PdNi3Ge2 (P3m1)

PdNi3Ge2 was built from PtNi3Ge2 (P3m1; itself made from Ni2Ge by substitution) by replacing Pt by Pd.

GPAW relaxed the cell in PBEsol, with GPAW's PBE PAW data sets, plane waves to 650 eV, Gaussian smearing of 0.1 eV. A copy was also relaxed with the machine-learned potential PET-OMat-S.

Computing times, on virtual CPUs of a shared Intel Xeon server
Method | k-points | One run
PBEsol (GPAW) | 9×9×3 | 3 min on 8 CPUs
r2SCAN (VASP) | 9×9×3 | not given
PET-OMat-S | n/a | under 1 s on 1 CPU
One run is the wall time to compute the 12-atom cell from scratch, at fixed geometry with those k-points, plus any analysis of its bands, orbitals and charges, which differs between methods.

The properties listed below are for a state with no moment on Ni. The density of states is a broadened average over interpolated bands, and can be 20% or more from the value at the Fermi level itself.

The crystal is trigonal (P3m1). Its primitive cell in extended XYZ format, in Å:
12
Lattice="4.0104 0 0 -2.0052 3.4731 0 0 0 10.7272" pbc="T T T"
Ni 0 0 1.319
Ni 2.005 1.158 3.687
Ni 0 2.315 0.025
Ni 0 2.315 2.513
Ni 2.005 1.158 9.551
Ni 0 2.315 8.19
Ge 0 0 3.906
Ge 2.005 1.158 1.31
Ge 0 0 9.565
Ge 2.005 1.158 7.186
Pd 0 0 6.603
Pd 0 2.315 5.143

Formation energy (eV/atom): PBEsol gives −0.334, PET-OMat-S gives −0.282
Volume per atom (Å³): PBEsol gives 12.45, PET-OMat-S gives 12.97
Bulk modulus (GPa): PET-OMat-S gives 150
Density of states within 0.4 eV of E_F (states/eV per atom): PBEsol gives 0.53

It has no band gap in PBEsol, and the states at the Fermi level are mainly Ni d.

At 0 K, PET-OMat-S finds a vibration that is very soft or unstable.